Relaxed structures: Y2Si2O7

In Y2Si2O7, one Si atom in 8 was replaced by B or In. All runs used one cell of 44 atoms, in which the atoms and the lattice relaxed.

B substituting for Si in Y2Si2O7 (P21/c), 1 in 8, spin-polarized, relaxed in r2SCAN:
44
Lattice="-4.0865 0.0268 -5.5417 5.2445 0.021 -5.5425 0.0067 -10.8196 0.0473" pbc="T T T"
Si 0.447 -1.181 -10.275
O 0.444 -7.56 -9.717
O 1.597 -2.145 -9.673
Si 1.612 -6.579 -9.148
O -0.368 -0.522 -9.017
Y -0.827 -9.174 -8.744
O -0.893 -3.406 -8.523
O 0.88 -5.351 -8.361
O 2.61 -7.326 -8.114
Y 2.613 -1.568 -7.749
Si 0.136 -4.166 -7.528
O 2.151 -10.168 -7.289
O 0.234 -8.704 -6.883
O 1.277 -3.183 -6.925
B 1.186 -9.616 -6.289
O -0.662 -4.844 -6.272
O 3.923 -4.841 -6.259
Y 3.442 -7.019 -6.07
Y -1.072 -7.058 -6.015
O -1.147 -1.93 -5.764
O 3.519 -1.974 -5.735
O 0.512 -10.677 -5.527
O -4.079 0.024 -5.542
O 2.209 -8.94 -5.429
O -2.341 -8.81 -5.271
Y -2.283 -3.756 -5.005
Y 2.292 -3.755 -5.011
O -2.763 -5.956 -4.829
O 1.863 -5.979 -4.77
Si -0.153 -1.095 -4.78
O 0.993 -2.084 -4.165
O -0.057 -7.639 -4.094
Si 1.054 -6.621 -3.499
O -1.049 -0.523 -3.512
Y -1.467 -9.173 -3.236
O -1.442 -3.413 -2.951
O 0.283 -5.41 -2.737
O 2.085 -7.371 -2.502
Y 2.037 -1.609 -2.238
O 1.582 -10.239 -1.998
Si -0.456 -4.192 -1.933
O -0.411 -8.621 -1.338
O 0.703 -3.226 -1.344
Si 0.745 -9.595 -0.749

In substituting for Si in Y2Si2O7 (P21/c), 1 in 8, spin-polarized, relaxed in r2SCAN:
44
Lattice="-4.1971 -0.0136 -5.6012 5.3974 0.0324 -5.6101 -0.0521 -10.9472 0.0128" pbc="T T T"
Si 0.391 -1.186 -10.35
O 0.469 -7.724 -9.726
O 1.542 -2.165 -9.727
O -0.528 -0.53 -9.158
Si 1.57 -6.727 -9.057
O -0.843 -3.478 -8.511
O 0.707 -5.621 -8.214
O 2.571 -10.537 -8.13
O 2.585 -7.53 -8.06
Y 2.47 -1.711 -7.716
Si 0.063 -4.327 -7.454
O -0.193 -8.569 -7.047
O 1.289 -3.461 -6.845
In 1.436 -9.664 -6.689
O 4.12 -4.894 -6.371
O -0.908 -4.89 -6.266
O 0.934 -0.696 -6.312
Y -1.468 -7.043 -6.135
Y 3.606 -7.101 -6.039
O 3.634 -1.999 -5.774
O -1.217 -2.034 -5.728
O 5.273 -10.906 -5.539
O -2.547 -8.928 -5.351
O 2.419 -8.756 -5.226
Si 0.102 -1.331 -5.064
Y -2.452 -3.781 -4.963
Y 2.535 -3.844 -4.999
O 1.971 -5.97 -4.817
O -2.994 -5.99 -4.638
O -0.222 -7.469 -4.297
O 1.07 -2.305 -4.183
O -0.368 -0.138 -4.071
Si 0.971 -6.566 -3.665
Y -1.382 -9.236 -3.4
Y 3.051 -9.252 -3.267
O 0.279 -5.285 -2.912
O -1.525 -3.36 -2.92
O 1.837 -7.398 -2.576
Y 2.093 -1.673 -2.252
Si -0.467 -4.169 -1.975
O 1.524 -10.426 -1.921
O -0.48 -8.753 -1.371
O 0.703 -3.228 -1.332
Si 0.633 -9.741 -0.721

In substituting for Si in Y2Si2O7 (P21/c), 1 in 8, spin-polarized, relaxed in PBEsol:
44
Lattice="-4.2033 -0.0142 -5.5821 5.3934 0.0346 -5.5821 -0.0556 -10.9076 0.014" pbc="T T T"
Si 0.381 -1.191 -10.304
O 0.45 -7.702 -9.704
O 1.54 -2.168 -9.672
O -0.549 -0.527 -9.115
Si 1.562 -6.708 -9.029
O -0.857 -3.447 -8.483
O 0.696 -5.595 -8.186
O 2.559 -10.499 -8.094
O 2.579 -7.513 -8.022
Y 2.465 -1.7 -7.677
Si 0.053 -4.298 -7.42
O -0.2 -8.519 -7.028
O 1.287 -3.435 -6.804
In 1.425 -9.612 -6.664
O 4.099 -4.877 -6.329
O 0.937 -0.693 -6.288
O -0.923 -4.875 -6.232
Y -1.476 -7.019 -6.113
Y 3.598 -7.071 -6.019
O 3.63 -2.009 -5.755
O -1.222 -2.045 -5.722
O 5.268 -10.867 -5.514
O -2.561 -8.873 -5.315
O 2.403 -8.705 -5.192
Y 2.526 -3.828 -4.969
Si 0.092 -1.329 -5.035
Y -2.451 -3.767 -4.944
O 1.975 -5.948 -4.802
O -2.988 -5.964 -4.634
O -0.232 -7.456 -4.292
O 1.07 -2.308 -4.149
O -0.384 -0.137 -4.042
Si 0.969 -6.555 -3.653
Y -1.389 -9.213 -3.394
Y 3.055 -9.219 -3.245
O 0.274 -5.27 -2.897
O -1.533 -3.337 -2.915
O 1.831 -7.392 -2.554
Y 2.087 -1.66 -2.237
Si -0.475 -4.147 -1.959
O 1.543 -10.383 -1.912
O -0.492 -8.714 -1.378
O 0.705 -3.209 -1.311
Si 0.636 -9.695 -0.719
